Relaxed structures: HfZrTi2O8

One point defect at a time was put into HfZrTi2O8: O vacancy (site 1 of 8); O vacancy (site 5 of 8); Zr-on-Ti antisite (site 1 of 2). The perfect cell has 24 atoms. Its lattice was held, and the atoms relaxed.

A neutral O vacancy (site 1 of 8) in HfZrTi2O8 (Pm), 24-atom cell, relaxed in PBE (VASP):
23
Lattice="-6.2378 -3.8963 -0.0007 6.2378 -3.8963 0.0007 -0.2258 3.8963 9.3784" pbc="T T T"
O 2.969 -1.948 0.822
Hf -3.188 -3.856 1.373
Hf 3.049 -3.936 1.374
O 1.435 -4.016 2.469
O -4.803 -3.776 2.468
O -1.591 -3.793 2.458
O -1.591 -0.103 2.458
Ti -0.076 -3.897 3.475
Ti -0.076 0.001 3.475
O -0.187 -5.844 3.904
O -0.005 -1.948 3.906
O -0.104 -3.896 5.435
O -0.104 0 5.435
Ti -0.136 -1.948 5.874
Ti -0.132 1.948 5.871
O -4.856 -1.948 6.907
O -1.672 -1.948 6.857
O -1.609 1.948 6.898
O 1.316 -1.948 6.955
Zr -3.262 -1.948 8.021
Zr 2.978 -1.948 7.994
O -3.182 0.024 8.669
O 3.055 -0.024 8.67

A neutral O vacancy (site 5 of 8) in HfZrTi2O8 (Pm), 24-atom cell, relaxed in PBE (VASP):
23
Lattice="-6.2378 -3.8963 -0.0007 6.2378 -3.8963 0.0007 -0.2258 3.8963 9.3784" pbc="T T T"
O -3.496 -1.948 0.784
O 2.993 -1.948 0.819
Hf -3.22 -3.882 1.396
Hf 3.018 -3.91 1.396
O -1.633 -3.707 2.5
O 1.41 -3.743 2.523
O -1.633 -0.19 2.5
O 1.41 -0.153 2.523
Ti -0.107 -3.918 3.478
Ti -0.107 0.022 3.478
O -0.151 -5.844 3.889
O -0.068 -3.839 5.404
O -0.068 -0.057 5.404
Ti -0.116 1.948 5.835
Ti -0.118 -1.948 5.902
O -1.688 -1.948 6.826
O 4.608 -1.948 6.803
O -4.874 -1.948 6.914
O 1.424 -1.948 6.912
Zr -3.242 -1.948 8.006
Zr 3.009 -1.948 7.998
O -3.065 0.006 8.667
O 3.173 -0.006 8.667

A neutral Zr-on-Ti antisite (site 1 of 2) in HfZrTi2O8 (Pm), 24-atom cell, relaxed in PBE (VASP):
24
Lattice="-6.2378 -3.8963 -0.0007 6.2378 -3.8963 0.0007 -0.2258 3.8963 9.3784" pbc="T T T"
O -3.333 -1.963 0.772
O 2.905 -1.934 0.773
Hf -2.972 -3.896 1.346
Hf 3.082 -3.896 1.341
O -1.409 0 2.123
O -1.25 -3.896 2.238
O -4.388 -3.896 2.676
O 1.673 -3.896 2.73
Zr 0.062 0 3.44
Ti 0.054 -3.896 3.519
O -0.104 -5.795 3.968
O -0.104 -1.997 3.968
O -0.152 -3.896 5.503
O -0.169 0 5.532
Ti -0.286 -1.967 5.921
Ti -0.286 1.967 5.921
O -1.918 -1.987 6.679
O 4.32 -1.909 6.68
O 1.09 -1.99 7.127
O 1.09 1.99 7.127
Zr 2.834 -1.957 7.987
Zr -3.404 -1.94 7.987
O -3.054 0 8.589
O 3.011 0 8.594
